Computed properties of CsRbBrI (I4/mmm)

CsRbBrI was derived from Cs2BrI (P4/mmm; itself made from CsI by substitution) by replacing 50% of the Cs by Rb in an ordered pattern.

Method
Structure relaxed by PBEsol in the program VASP. Also run on that structure: the hybrid HSE06@PBE (GPAW) and r2SCAN (Quantum ESPRESSO). Relaxed separately: the machine-learned potential PET-OMat-S.

Computing times, on virtual CPUs of a shared server
Method | k-points | One run
PBEsol (VASP) | 4×4×4 | not given
r2SCAN (Quantum ESPRESSO) | 4×4×4 | 3.8 min on 6 CPUs
HSE06@PBE (GPAW) | 3×3×3 | not given
PET-OMat-S | n/a | under 1 s on 1 CPU
One run is the wall time to compute the 8-atom cell from scratch, at fixed geometry with those k-points, plus any analysis of its bands, orbitals and charges, which differs between methods.

Spin-orbit coupling is left out of the properties listed below, though the crystal holds I. The formation energy's elemental references include the Br2 molecule and the I2 molecule.

Structure
data_CsRbBrI
_symmetry_space_group_name_H-M 'I4/mmm'
_symmetry_Int_Tables_number 139
_cell_length_a 6.093
_cell_length_b 6.093
_cell_length_c 17.252
_cell_angle_alpha 90
_cell_angle_beta 90
_cell_angle_gamma 90
loop_
_atom_site_label
_atom_site_fract_x
_atom_site_fract_y
_atom_site_fract_z
Br1 0 0.5 0.25
I1 0 0.5 0
Rb1 0 0 0.3703
Cs1 0 0 0.1331

Stability
At 0 K, PBEsol finds no imaginary vibration at the zone centre. Its PBEsol energy of mixing from Cs2BrI and Rb2BrI in the P4/mmm structure is +6 meV/atom.

Properties
Property | Method and value
Band gap (eV) | PBEsol gives 3.50, HSE06@PBE gives 4.57, r2SCAN gives 4.31
Formation energy (eV/atom) | PBEsol gives −1.749, PET-OMat-S gives −1.713
Volume per atom (Å³) | PBEsol gives 40.03, PET-OMat-S gives 44.10
Mean static permittivity | PBEsol gives 8.6
Bulk modulus (GPa) | PBEsol gives 15, PET-OMat-S gives 11
Harmonic-mean electron mass (m_e) | PBEsol gives 0.292

In PBEsol the gap is indirect; the valence edge is mainly I p. RevPBE in the program GPAW disagrees on the volume per atom, giving 48.43 Å³.